Relaxed structures: Sr2RhAuN

In Sr2RhAuN, one N atom in 6 was replaced by C, O or As. All runs used one cell of 30 atoms, in which the atoms and the lattice relaxed.

Sr2RhAuN (P4/mmm), relaxed in r2SCAN+SOC:
{"group": "P4/mmm", "cell": {"a": 5.373, "c": 3.786}, "sites": [["Au", "1c", 0.5, 0.5, 0], ["N", "1b", 0, 0, 0.5], ["Rh", "1a", 0, 0, 0], ["Sr", "2e", 0, 0.5, 0.5]]}

C substituting for N in Sr2RhAuN (P4/mmm), 1 in 6, relaxed in r2SCAN:
{"group": "I4/mmm", "cell": {"a": 7.62, "c": 22.799}, "sites": [["Au", "4d", 0, 0.5, 0.25], ["Au", "8g", 0, 0.5, 0.084], ["C", "2a", 0, 0, 0], ["N", "2b", 0, 0, 0.5], ["N", "4e", 0, 0, 0.1677], ["N", "4e", 0, 0, 0.3342], ["Rh", "4e", 0, 0, 0.082], ["Rh", "4e", 0, 0, 0.2512], ["Rh", "4e", 0, 0, 0.4167], ["Sr", "8h", 0.2476, 0.2476, 0.5], ["Sr", "16m", 0.249, 0.249, 0.1665]]}

C substituting for N in Sr2RhAuN (P4/mmm), 1 in 6, relaxed in PBEsol:
{"group": "I4/mmm", "cell": {"a": 7.529, "c": 22.63}, "sites": [["Au", "4d", 0, 0.5, 0.25], ["Au", "8g", 0, 0.5, 0.0839], ["C", "2a", 0, 0, 0], ["N", "2b", 0, 0, 0.5], ["N", "4e", 0, 0, 0.1679], ["N", "4e", 0, 0, 0.3342], ["Rh", "4e", 0, 0, 0.0824], ["Rh", "4e", 0, 0, 0.2512], ["Rh", "4e", 0, 0, 0.4167], ["Sr", "8h", 0.2479, 0.2479, 0.5], ["Sr", "16m", 0.2492, 0.2492, 0.1666]]}

C substituting for N in Sr2RhAuN (P4/mmm), 1 in 6, relaxed in r2SCAN+SOC:
{"group": "I4/mmm", "cell": {"a": 7.617, "c": 22.783}, "sites": [["Au", "4d", 0, 0.5, 0.25], ["Au", "8g", 0, 0.5, 0.084], ["C", "2a", 0, 0, 0], ["N", "2b", 0, 0, 0.5], ["N", "4e", 0, 0, 0.1678], ["N", "4e", 0, 0, 0.3342], ["Rh", "4e", 0, 0, 0.082], ["Rh", "4e", 0, 0, 0.2512], ["Rh", "4e", 0, 0, 0.4167], ["Sr", "8h", 0.2476, 0.2476, 0.5], ["Sr", "16m", 0.249, 0.249, 0.1665]]}

C substituting for N in Sr2RhAuN (P4/mmm), 1 in 6, relaxed in HSE06:
{"group": "I4/mmm", "cell": {"a": 7.662, "c": 22.669}, "sites": [["Au", "4d", 0, 0.5, 0.25], ["Au", "8g", 0, 0.5, 0.084], ["C", "2a", 0, 0, 0], ["N", "2b", 0, 0, 0.5], ["N", "4e", 0, 0, 0.168], ["N", "4e", 0, 0, 0.3346], ["Rh", "4e", 0, 0, 0.082], ["Rh", "4e", 0, 0, 0.2516], ["Rh", "4e", 0, 0, 0.4168], ["Sr", "8h", 0.2479, 0.2479, 0.5], ["Sr", "16m", 0.2488, 0.2488, 0.1665]]}

O substituting for N in Sr2RhAuN (P4/mmm), 1 in 6, relaxed in r2SCAN:
{"group": "I4/mmm", "cell": {"a": 7.562, "c": 22.907}, "sites": [["Au", "4d", 0, 0.5, 0.25], ["Au", "8g", 0, 0.5, 0.0828], ["N", "2b", 0, 0, 0.5], ["N", "4e", 0, 0, 0.1705], ["N", "4e", 0, 0, 0.334], ["O", "2a", 0, 0, 0], ["Rh", "4e", 0, 0, 0.0888], ["Rh", "4e", 0, 0, 0.2519], ["Rh", "4e", 0, 0, 0.417], ["Sr", "8h", 0.2458, 0.2458, 0], ["Sr", "16m", 0.2494, 0.2494, 0.3336]]}

O substituting for N in Sr2RhAuN (P4/mmm), 1 in 6, relaxed in PBEsol:
{"group": "I4/mmm", "cell": {"a": 7.48, "c": 22.695}, "sites": [["Au", "4d", 0, 0.5, 0.25], ["Au", "8g", 0, 0.5, 0.0827], ["N", "2b", 0, 0, 0.5], ["N", "4e", 0, 0, 0.1696], ["N", "4e", 0, 0, 0.3338], ["O", "2a", 0, 0, 0], ["Rh", "4e", 0, 0, 0.0879], ["Rh", "4e", 0, 0, 0.2513], ["Rh", "4e", 0, 0, 0.4169], ["Sr", "8h", 0.2466, 0.2466, 0], ["Sr", "16m", 0.2493, 0.2493, 0.3335]]}

O substituting for N in Sr2RhAuN (P4/mmm), 1 in 6, relaxed in r2SCAN+SOC:
{"group": "I4/mmm", "cell": {"a": 7.559, "c": 22.887}, "sites": [["Au", "4d", 0, 0.5, 0.25], ["Au", "8g", 0, 0.5, 0.0827], ["N", "2b", 0, 0, 0.5], ["N", "4e", 0, 0, 0.1704], ["N", "4e", 0, 0, 0.334], ["O", "2a", 0, 0, 0], ["Rh", "4e", 0, 0, 0.0888], ["Rh", "4e", 0, 0, 0.2518], ["Rh", "4e", 0, 0, 0.417], ["Sr", "8h", 0.2458, 0.2458, 0], ["Sr", "16m", 0.2494, 0.2494, 0.3336]]}

O substituting for N in Sr2RhAuN (P4/mmm), 1 in 6, relaxed in HSE06:
{"group": "I4/mmm", "cell": {"a": 7.597, "c": 22.818}, "sites": [["Au", "4d", 0, 0.5, 0.25], ["Au", "8g", 0, 0.5, 0.0828], ["N", "2b", 0, 0, 0.5], ["N", "4e", 0, 0, 0.1721], ["N", "4e", 0, 0, 0.3342], ["O", "2a", 0, 0, 0], ["Rh", "4e", 0, 0, 0.0899], ["Rh", "4e", 0, 0, 0.2528], ["Rh", "4e", 0, 0, 0.4168], ["Sr", "8h", 0.2443, 0.2443, 0], ["Sr", "16m", 0.2497, 0.2497, 0.3338]]}

As substituting for N in Sr2RhAuN (P4/mmm), 1 in 6, relaxed in r2SCAN:
{"group": "I4/mmm", "cell": {"a": 7.725, "c": 23.418}, "sites": [["As", "2a", 0, 0, 0], ["Au", "4d", 0, 0.5, 0.25], ["Au", "8g", 0, 0.5, 0.0848], ["N", "2b", 0, 0, 0.5], ["N", "4e", 0, 0, 0.1779], ["N", "4e", 0, 0, 0.3373], ["Rh", "4e", 0, 0, 0.0978], ["Rh", "4e", 0, 0, 0.2569], ["Rh", "4e", 0, 0, 0.4173], ["Sr", "8h", 0.2344, 0.2344, 0.5], ["Sr", "16m", 0.2498, 0.2498, 0.1672]]}

As substituting for N in Sr2RhAuN (P4/mmm), 1 in 6, relaxed in PBEsol:
{"group": "I4/mmm", "cell": {"a": 7.633, "c": 23.242}, "sites": [["As", "2a", 0, 0, 0], ["Au", "4d", 0, 0.5, 0.25], ["Au", "8g", 0, 0.5, 0.0848], ["N", "2b", 0, 0, 0.5], ["N", "4e", 0, 0, 0.1778], ["N", "4e", 0, 0, 0.3375], ["Rh", "4e", 0, 0, 0.0976], ["Rh", "4e", 0, 0, 0.2569], ["Rh", "4e", 0, 0, 0.4175], ["Sr", "8h", 0.2345, 0.2345, 0.5], ["Sr", "16m", 0.25, 0.25, 0.1673]]}

As substituting for N in Sr2RhAuN (P4/mmm), 1 in 6, relaxed in r2SCAN+SOC:
{"group": "I4/mmm", "cell": {"a": 7.723, "c": 23.4}, "sites": [["As", "2a", 0, 0, 0], ["Au", "4d", 0, 0.5, 0.25], ["Au", "8g", 0, 0.5, 0.0849], ["N", "2b", 0, 0, 0.5], ["N", "4e", 0, 0, 0.1778], ["N", "4e", 0, 0, 0.3373], ["Rh", "4e", 0, 0, 0.0977], ["Rh", "4e", 0, 0, 0.2569], ["Rh", "4e", 0, 0, 0.4173], ["Sr", "8h", 0.2344, 0.2344, 0.5], ["Sr", "16m", 0.2499, 0.2499, 0.1672]]}

As substituting for N in Sr2RhAuN (P4/mmm), 1 in 6, relaxed in HSE06:
{"group": "I4/mmm", "cell": {"a": 7.768, "c": 23.307}, "sites": [["As", "2a", 0, 0, 0], ["Au", "4d", 0, 0.5, 0.25], ["Au", "8g", 0, 0.5, 0.0846], ["N", "2b", 0, 0, 0.5], ["N", "4e", 0, 0, 0.1786], ["N", "4e", 0, 0, 0.3373], ["Rh", "4e", 0, 0, 0.0985], ["Rh", "4e", 0, 0, 0.2573], ["Rh", "4e", 0, 0, 0.4172], ["Sr", "8h", 0.2342, 0.2342, 0.5], ["Sr", "16m", 0.2496, 0.2496, 0.167]]}
